Relaxed structures: SnZn2Sb2

Films of SnZn2Sb2 with (100) faces were cut to different thicknesses. Each has the bulk's composition, and bare surfaces. Indices refer to the conventional cell of the ordered crystal (I4cm). The in-plane lattice was held at the bulk's, and all atoms relaxed.

SnZn2Sb2 (I4cm), relaxed in r2SCAN:
{"group": "I4cm", "cell": {"a": 8.456, "c": 7.13}, "sites": [["Sb", "8c", 0.1761, 0.3239, 0.1413], ["Sn", "4a", 0, 0, 0.0509], ["Zn", "8c", 0.1155, 0.3845, 0.494]]}

The (100) surface of SnZn2Sb2 (I4cm), 4.2 Å film, relaxed in PBEsol:
10
Lattice="8.3039 0 0 0 7.1341 0 0 0 15.9755" pbc="T T F"
Sb 5.984 2.038 6.386
Sb 2.32 5.605 6.386
Zn 1.205 0.255 7.988
Sn 4.152 0.255 7.988
Zn 7.099 0.255 7.988
Zn 1.205 3.822 7.988
Sn 4.152 3.822 7.988
Zn 7.099 3.822 7.988
Sb 2.32 2.038 9.589
Sb 5.984 5.605 9.589

The (100) surface of SnZn2Sb2 (I4cm), 4.2 Å film, relaxed in r2SCAN:
10
Lattice="8.4578 0 0 0 7.1258 0 0 0 15.9755" pbc="T T F"
Sb 6.067 2.036 6.392
Sb 2.391 5.599 6.392
Zn 1.213 0.255 7.988
Sn 4.229 0.255 7.988
Zn 7.245 0.255 7.988
Zn 1.213 3.817 7.988
Sn 4.229 3.817 7.988
Zn 7.245 3.817 7.988
Sb 2.391 2.036 9.583
Sb 6.067 5.599 9.583

The (100) surface of SnZn2Sb2 (I4cm), 8.3 Å film, relaxed in PBEsol:
20
Lattice="8.3039 0 0 0 7.1341 0 0 0 20.1275" pbc="T T F"
Sb 6.659 2.635 6.321
Sb 1.645 6.202 6.321
Zn 7.77 0.446 7.121
Zn 0.534 4.013 7.121
Sn 4.439 3.377 8.247
Sn 3.865 6.944 8.247
Zn 7.22 3.19 8.961
Zn 1.084 6.757 8.961
Sb 1.481 2.328 9.206
Sb 6.823 5.895 9.206
Sb 5.633 2.328 10.921
Sb 2.671 5.895 10.921
Zn 3.068 3.19 11.166
Zn 5.236 6.757 11.166
Sn 0.287 3.377 11.88
Sn 8.017 6.944 11.88
Zn 3.618 0.446 13.007
Zn 4.686 4.013 13.007
Sb 2.507 2.635 13.807
Sb 5.797 6.202 13.807

The (100) surface of SnZn2Sb2 (I4cm), 12.5 Å film, relaxed in PBEsol:
30
Lattice="8.3039 0 0 0 7.1341 0 0 0 24.2796" pbc="T T F"
Sb 6.739 2.774 6.325
Sb 1.565 6.341 6.325
Zn 7.647 0.517 7.178
Zn 0.657 4.084 7.178
Sn 3.717 0.244 8.139
Sn 4.587 3.811 8.139
Zn 7.367 3.263 8.977
Zn 0.937 6.83 8.977
Sb 1.583 2.385 9.271
Sb 6.721 5.952 9.271
Sb 5.525 2.397 10.648
Sb 2.779 5.964 10.648
Zn 3.056 3.434 11.204
Zn 5.248 7.001 11.204
Sn 0 2.331 12.14
Sn 0 5.898 12.14
Zn 5.248 3.434 13.076
Zn 3.056 7.001 13.076
Sb 2.779 2.397 13.632
Sb 5.525 5.964 13.632
Sb 6.721 2.385 15.009
Sb 1.583 5.952 15.009
Zn 0.937 3.263 15.302
Zn 7.367 6.83 15.302
Sn 4.587 0.244 16.14
Sn 3.717 3.811 16.14
Zn 0.657 0.517 17.102
Zn 7.647 4.084 17.102
Sb 1.565 2.774 17.955
Sb 6.739 6.341 17.955

The (100) surface of SnZn2Sb2 (I4cm), 12.5 Å film, relaxed in r2SCAN:
30
Lattice="8.4578 0 0 0 7.1258 0 0 0 24.2796" pbc="T T F"
Sb 6.959 2.726 6.232
Sb 1.499 6.289 6.232
Zn 7.734 0.418 7.097
Zn 0.724 3.981 7.097
Sn 3.525 0.304 8.044
Sn 4.933 3.867 8.044
Zn 7.53 3.225 8.943
Zn 0.928 6.788 8.943
Sb 1.573 2.401 9.268
Sb 6.885 5.964 9.268
Sb 5.65 2.48 10.694
Sb 2.808 6.043 10.694
Zn 3.142 3.491 11.105
Zn 5.316 7.054 11.105
Sn 0 2.232 12.14
Sn 0 5.795 12.14
Zn 5.316 3.491 13.174
Zn 3.142 7.054 13.174
Sb 2.808 2.48 13.585
Sb 5.65 6.043 13.585
Sb 6.885 2.401 15.012
Sb 1.573 5.964 15.012
Zn 0.928 3.225 15.337
Zn 7.53 6.788 15.337
Sn 4.933 0.304 16.235
Sn 3.525 3.867 16.235
Zn 0.724 0.418 17.183
Zn 7.734 3.981 17.183
Sb 1.499 2.726 18.048
Sb 6.959 6.289 18.048

The (100) surface of SnZn2Sb2 (I4cm), 16.6 Å film, relaxed in PBEsol:
40
Lattice="8.3039 0 0 0 7.1341 0 0 0 28.4316" pbc="T T F"
Sb 6.707 2.702 6.354
Sb 1.597 6.269 6.354
Zn 7.66 0.441 7.152
Zn 0.644 4.008 7.152
Sn 3.777 0.097 8.215
Sn 4.526 3.664 8.215
Zn 7.342 3.25 8.979
Zn 0.962 6.817 8.979
Sb 1.575 2.358 9.262
Sb 6.729 5.925 9.262
Sb 5.589 2.369 10.762
Sb 2.715 5.936 10.762
Zn 3.051 3.36 11.209
Zn 5.253 6.927 11.209
Sn 0.038 3.359 12.099
Sn 8.266 6.926 12.099
Zn 3.311 0.01 13.075
Zn 4.993 3.577 13.075
Sb 2.651 2.438 13.735
Sb 5.653 6.005 13.735
Sb 6.803 2.438 14.697
Sb 1.501 6.005 14.697
Zn 7.462 0.01 15.357
Zn 0.841 3.577 15.357
Sn 4.19 3.359 16.333
Sn 4.114 6.926 16.333
Zn 7.203 3.36 17.223
Zn 1.101 6.927 17.223
Sb 1.437 2.369 17.67
Sb 6.867 5.936 17.67
Sb 5.727 2.358 19.169
Sb 2.577 5.925 19.169
Zn 3.19 3.25 19.452
Zn 5.114 6.817 19.452
Sn 7.929 0.097 20.216
Sn 0.374 3.664 20.216
Zn 3.508 0.441 21.279
Zn 4.796 4.008 21.279
Sb 2.555 2.702 22.077
Sb 5.749 6.269 22.077
